Relaxed structures: CaZnO2

The Ca and Zn atoms of CaZnO2 were arranged in different patterns on the sites that they share. All patterns used one cell of 16 atoms with 8 of these sites, and the atoms and the lattice relaxed.

CaZnO2 (R-3m), R-3m order with 25% unlike pairs, relaxed in r2SCAN:
{"group": "R-3m", "cell": {"a": 3.222, "c": 30.903}, "sites": [["Ca", "6c", 0, 0, 0.1206], ["O", "3a", 0, 0, 0], ["O", "3b", 0, 0, 0.5], ["O", "6c", 0, 0, 0.2578], ["Zn", "6c", 0, 0, 0.3711]]}

CaZnO2 (R-3m), R-3m order with 25% unlike pairs, relaxed in PBEsol:
{"group": "R-3m", "cell": {"a": 3.216, "c": 30.687}, "sites": [["Ca", "6c", 0, 0, 0.1206], ["O", "3a", 0, 0, 0], ["O", "3b", 0, 0, 0.5], ["O", "6c", 0, 0, 0.2576], ["Zn", "6c", 0, 0, 0.3712]]}

CaZnO2 (R-3m), R-3m order with 25% unlike pairs, relaxed in r2SCAN+D3(BJ)-ATM:
{"group": "R-3m", "cell": {"a": 3.212, "c": 30.808}, "sites": [["Ca", "6c", 0, 0, 0.1205], ["O", "3a", 0, 0, 0], ["O", "3b", 0, 0, 0.5], ["O", "6c", 0, 0, 0.2578], ["Zn", "6c", 0, 0, 0.3711]]}

CaZnO2 (R-3m), R3m order with 50% unlike pairs, relaxed in r2SCAN:
{"group": "R-3m", "cell": {"a": 3.228, "c": 15.35}, "sites": [["Ca", "3b", 0, 0, 0.5], ["O", "6c", 0, 0, 0.2572], ["Zn", "3a", 0, 0, 0]]}

CaZnO2 (R-3m), R3m order with 50% unlike pairs, relaxed in PBEsol:
{"group": "R-3m", "cell": {"a": 3.224, "c": 15.219}, "sites": [["Ca", "3b", 0, 0, 0.5], ["O", "6c", 0, 0, 0.257], ["Zn", "3a", 0, 0, 0]]}

CaZnO2 (R-3m), R-3m order with 38% unlike pairs, relaxed in r2SCAN:
{"group": "R-3m", "cell": {"a": 3.225, "c": 61.603}, "sites": [["Ca", "6c", 0, 0, 0.0605], ["Ca", "6c", 0, 0, 0.1898], ["O", "3a", 0, 0, 0], ["O", "3b", 0, 0, 0.5], ["O", "6c", 0, 0, 0.121], ["O", "6c", 0, 0, 0.2503], ["O", "6c", 0, 0, 0.3712], ["Zn", "6c", 0, 0, 0.3144], ["Zn", "6c", 0, 0, 0.4353]]}

CaZnO2 (R-3m), R-3m order with 38% unlike pairs, relaxed in PBEsol:
{"group": "R-3m", "cell": {"a": 3.22, "c": 61.126}, "sites": [["Ca", "6c", 0, 0, 0.0605], ["Ca", "6c", 0, 0, 0.1898], ["O", "3a", 0, 0, 0], ["O", "3b", 0, 0, 0.5], ["O", "6c", 0, 0, 0.1211], ["O", "6c", 0, 0, 0.2503], ["O", "6c", 0, 0, 0.3713], ["Zn", "6c", 0, 0, 0.3143], ["Zn", "6c", 0, 0, 0.4354]]}

CaZnO2 (R3m), R3m order with 38% unlike pairs, relaxed in r2SCAN:
{"group": "R3m", "cell": {"a": 3.225, "c": 61.603}, "sites": [["Ca", "3a", 0, 0, 0.1888], ["Ca", "3a", 0, 0, 0.6884], ["Ca", "3a", 0, 0, 0.8093], ["Ca", "3a", 0, 0, 0.9386], ["O", "3a", 0, 0, 0.1201], ["O", "3a", 0, 0, 0.2493], ["O", "3a", 0, 0, 0.3776], ["O", "3a", 0, 0, 0.4991], ["O", "3a", 0, 0, 0.6279], ["O", "3a", 0, 0, 0.7488], ["O", "3a", 0, 0, 0.8781], ["O", "3a", 0, 0, 0.9991], ["Zn", "3a", 0, 0, 0.0633], ["Zn", "3a", 0, 0, 0.3135], ["Zn", "3a", 0, 0, 0.4344], ["Zn", "3a", 0, 0, 0.5637]]}

CaZnO2 (R3m), R3m order with 38% unlike pairs, relaxed in PBEsol:
{"group": "R3m", "cell": {"a": 3.22, "c": 61.126}, "sites": [["Ca", "3a", 0, 0, 0.0614], ["Ca", "3a", 0, 0, 0.1907], ["Ca", "3a", 0, 0, 0.3117], ["Ca", "3a", 0, 0, 0.8111], ["O", "3a", 0, 0, 0.0008], ["O", "3a", 0, 0, 0.122], ["O", "3a", 0, 0, 0.2512], ["O", "3a", 0, 0, 0.3722], ["O", "3a", 0, 0, 0.5009], ["O", "3a", 0, 0, 0.6225], ["O", "3a", 0, 0, 0.7506], ["O", "3a", 0, 0, 0.8798], ["Zn", "3a", 0, 0, 0.4363], ["Zn", "3a", 0, 0, 0.5655], ["Zn", "3a", 0, 0, 0.6865], ["Zn", "3a", 0, 0, 0.9368]]}

CaZnO2 (R3m), R3m order with 38% unlike pairs, relaxed in r2SCAN+D3(BJ)-ATM:
{"group": "R3m", "cell": {"a": 3.216, "c": 61.412}, "sites": [["Ca", "3a", 0, 0, 0.0614], ["Ca", "3a", 0, 0, 0.1907], ["Ca", "3a", 0, 0, 0.3116], ["Ca", "3a", 0, 0, 0.8111], ["O", "3a", 0, 0, 0.0009], ["O", "3a", 0, 0, 0.1219], ["O", "3a", 0, 0, 0.2512], ["O", "3a", 0, 0, 0.3721], ["O", "3a", 0, 0, 0.5009], ["O", "3a", 0, 0, 0.6224], ["O", "3a", 0, 0, 0.7507], ["O", "3a", 0, 0, 0.88], ["Zn", "3a", 0, 0, 0.4363], ["Zn", "3a", 0, 0, 0.5656], ["Zn", "3a", 0, 0, 0.6865], ["Zn", "3a", 0, 0, 0.9367]]}
